Orthorhombic ZrMoPI from first principles

The starting structure is that of TaS (P-6m2), with S replaced by equal parts of P and I and Ta replaced by equal parts of Zr and Mo in one ordered arrangement.

The geometry is from PBE+D3(BJ) (GPAW, 550 eV cutoff) under symmetry constraints. Single-point runs followed with r2SCAN (VASP).

Computing times, on virtual CPUs of a shared server
Method | k-points | One run
PBE+D3(BJ) (GPAW) | 10×10×5 | 1.8 min on 2 CPUs
r2SCAN (VASP) | 10×10×5 | not given
One run is the wall time to compute the 4-atom cell from scratch, at fixed geometry with those k-points, plus any analysis of its bands, orbitals and charges, which differs between methods.

A machine-learned potential finds that this structure, once disturbed, distorts and gains at least 52 meV per atom. The density of states is a broadened average over interpolated bands, and can be 20% or more from the value at the Fermi level itself. The formation energy's elemental references include the I2 molecule and orthorhombic P. The Fermi velocity is from interpolated bands, which at times puts it 10 to 20% too low.

Formation energy (eV/atom): PBE+D3(BJ) gives −0.502
Volume per atom (Å³): PBE+D3(BJ) gives 20.48
Density of states at E_F (states/eV per atom): PBE+D3(BJ) gives 0.54, r2SCAN gives 0.48
Mean Fermi velocity (10⁵ m/s): PBE+D3(BJ) gives 3.0, r2SCAN gives 3.2

It has no band gap in PBE+D3(BJ), and the states at the Fermi level are mainly Mo d and Zr d.

The crystal is orthorhombic, Pmm2 (No. 25), with a = 3.392 Å, b = 3.549 Å, c = 6.805 Å. Its sites are P 1d (1/2, 1/2, 0.487); Zr 1c (1/2, 0, 0.753); Mo 1a (0, 0, 0.414); I 1b (0, 1/2, 0.012).